NdMn2BP (Cmcm)

The starting structure is that of TbRu2CP (Cmcm), with Tb replaced by Nd, Ru replaced by Mn, and C replaced by B.

VASP relaxed the atoms and the lattice in PBE, with PBE PAW potentials (B, P, Mn_pv, Nd_3), a 520 eV cutoff, Gaussian smearing of 0.1 eV and 7×7×4 k-points along the computed cell's own vectors. The spins are collinear and spin–orbit coupling is left out, so no moment has an orbital part. An atom's moment is the part within a sphere round it, so the atoms' moments needn't add up to the cell's. In a test, such moments on V to Ni lay typically 0.2 to 0.4 μB from measured ordered moments. In a test, a search of spin orders like the one below ended with antiparallel spins for three in four known antiferromagnets, and with parallel ones for seven in eight ferromagnets.

Computing times, on virtual CPUs of a shared Intel Xeon server
Method | k-points | Work | Runs | Total CPU time
PBE (VASP) | 7×7×4 | 1 cell of 10 atoms, relaxed | 6 | 1.8 h
A total includes any relaxation, mostly from another method's geometry, and further runs for band edges, spin states, other properties or references, whose cells and meshes can differ.

The 4f electrons of Nd are frozen in the core, as in Nd³⁺, so no computed moment includes theirs. By Hund's rules the free ion has 3.27 μB, from spin and orbit together, and a crystal's field can lower that. The PBE formation energy is against the pure elements, each relaxed by the same method, and has no fitted corrections. In a test on known compounds, such values lay typically 0.05 eV per atom from measured enthalpies, and over 0.18 in one case of ten. It doesn't show whether the crystal is stable against other compounds.

The crystal is orthorhombic (Cmcm). Its 10-atom cell in extended XYZ format, in Å:
10
Lattice="1.9296 -5.3231 0 1.9296 5.3231 0 0 0 7.0265" pbc="T T T"
B 1.93 0 0
B 1.93 0 3.513
P 1.93 2.821 5.27
P 1.93 -2.821 1.757
Mn 1.93 1.892 3.059
Mn 1.93 -1.892 3.968
Mn 1.93 1.892 0.455
Mn 1.93 -1.892 6.572
Nd 1.93 -4.846 5.27
Nd 1.93 4.846 1.757

Spin moments in μB, without the 4f electrons of Nd, in the same order of atoms:
PBE: −0.13 −0.13 −0.06 −0.06 1.47 1.47 1.47 1.47 −0.07 −0.07

Net spin moment of the 10-atom cell, without the 4f electrons of Nd: PBE gives 5.30 μB
Formation energy: PBE gives −0.507 eV/atom
Volume: PBE gives 14.43 Å³ per atom

In PBE the state given has parallel spins, and no gap or one of under 0.1 eV. Its spins started with sizes of 4 μB on Mn. The crystal was first relaxed from a start with parallel spins, and two other patterns of signs were then tried at that geometry. The first state is the one given. The nearest other had antiparallel spins that cancel, and lay 34 meV per atom of Mn above it. An order that wasn't tried may lie lower. The relaxation kept the symmetry of the atoms and their starting spins. Any distortions of under 0.02 Å were then averaged out.